Relaxed structures: BaAgSn

In BaAgSn, every Ag atom was replaced by Cu, Cd or Au. Each began in the structure of BaAgSn, and the atoms and the lattice relaxed within its symmetry.

BaAgSn (Imm2), relaxed in r2SCAN (our DFT code):
{"group": "Imm2", "cell": {"a": 5.089, "b": 8.18, "c": 8.694}, "sites": [["Ag", "4d", 0, 0.2155, 0.6265], ["Ba", "2a", 0, 0, 0.9998], ["Ba", "2b", 0, 0.5, 0.9245], ["Sn", "4d", 0, 0.3096, 0.2931]]}

BaAgSn (Imm2), relaxed in PBEsol (our DFT code):
{"group": "Imm2", "cell": {"a": 5.009, "b": 8.064, "c": 8.503}, "sites": [["Ag", "4d", 0, 0.2086, 0.626], ["Ba", "2a", 0, 0, 0.0028], ["Ba", "2b", 0, 0.5, 0.9207], ["Sn", "4d", 0, 0.3103, 0.294]]}

BaAgSn (Imm2), relaxed in rev-vdW-DF2 (CP2K):
{"group": "Imm2", "cell": {"a": 5.141, "b": 8.203, "c": 8.792}, "sites": [["Ag", "4d", 0, 0.2125, 0.6263], ["Ba", "2a", 0, 0, 0.9995], ["Ba", "2b", 0, 0.5, 0.9238], ["Sn", "4d", 0, 0.3057, 0.2938]]}

BaCuSn (Imm2), relaxed in PBEsol (our DFT code):
{"group": "Imm2", "cell": {"a": 4.785, "b": 8.214, "c": 8.089}, "sites": [["Ba", "2a", 0, 0, 0.0085], ["Ba", "2b", 0, 0.5, 0.9166], ["Cu", "4d", 0, 0.2148, 0.6262], ["Sn", "4d", 0, 0.3102, 0.293]]}

BaCuSn (Imm2), relaxed in rev-vdW-DF2 (CP2K):
{"group": "Imm2", "cell": {"a": 4.905, "b": 8.402, "c": 8.422}, "sites": [["Ba", "2a", 0, 0, 0.9233], ["Ba", "2b", 0, 0.5, 0.0004], ["Cu", "4d", 0, 0.2778, 0.6278], ["Sn", "4d", 0, 0.1975, 0.2922]]}

BaCdSn (Imm2), relaxed in PBEsol (our DFT code):
{"group": "Imm2", "cell": {"a": 5.177, "b": 8.418, "c": 8.411}, "sites": [["Ba", "2a", 0, 0, 0.0049], ["Ba", "2b", 0, 0.5, 0.9113], ["Cd", "4d", 0, 0.1744, 0.622], ["Sn", "4d", 0, 0.3105, 0.3017]]}

BaCdSn (Imm2), relaxed in rev-vdW-DF2 (CP2K):
{"group": "Imm2", "cell": {"a": 5.315, "b": 8.577, "c": 8.732}, "sites": [["Ba", "2a", 0, 0, 0.0012], ["Ba", "2b", 0, 0.5, 0.9133], ["Cd", "4d", 0, 0.1743, 0.6226], ["Sn", "4d", 0, 0.3043, 0.3019]]}

BaAuSn (Imm2), relaxed in rev-vdW-DF2 (CP2K):
{"group": "Imm2", "cell": {"a": 5.034, "b": 8.302, "c": 8.66}, "sites": [["Au", "4d", 0, 0.2233, 0.6263], ["Ba", "2a", 0, 0, 0.0006], ["Ba", "2b", 0, 0.5, 0.9237], ["Sn", "4d", 0, 0.3069, 0.2933]]}

BaCuSn (Imm2), held on the lattice of BaAgSn, relaxed in r2SCAN (our DFT code):
{"group": "Imm2", "cell": {"a": 5.088, "b": 8.181, "c": 8.694}, "sites": [["Ba", "2a", 0, 0, 0.995], ["Ba", "2b", 0, 0.5, 0.9268], ["Cu", "4d", 0, 0.2241, 0.6296], ["Sn", "4d", 0, 0.3049, 0.2913]]}

BaCuSn (Imm2), held on the lattice of BaAgSn, relaxed in PBEsol (our DFT code):
{"group": "Imm2", "cell": {"a": 5.009, "b": 8.064, "c": 8.503}, "sites": [["Ba", "2a", 0, 0, 0.9971], ["Ba", "2b", 0, 0.5, 0.9248], ["Cu", "4d", 0, 0.2195, 0.6286], ["Sn", "4d", 0, 0.3054, 0.2923]]}

BaCuSn (Imm2), held on the lattice of BaAgSn, relaxed in rev-vdW-DF2 (CP2K):
{"group": "Imm2", "cell": {"a": 5.14, "b": 8.204, "c": 8.792}, "sites": [["Ba", "2a", 0, 0, 0.9939], ["Ba", "2b", 0, 0.5, 0.9259], ["Cu", "4d", 0, 0.2221, 0.6307], ["Sn", "4d", 0, 0.301, 0.2912]]}
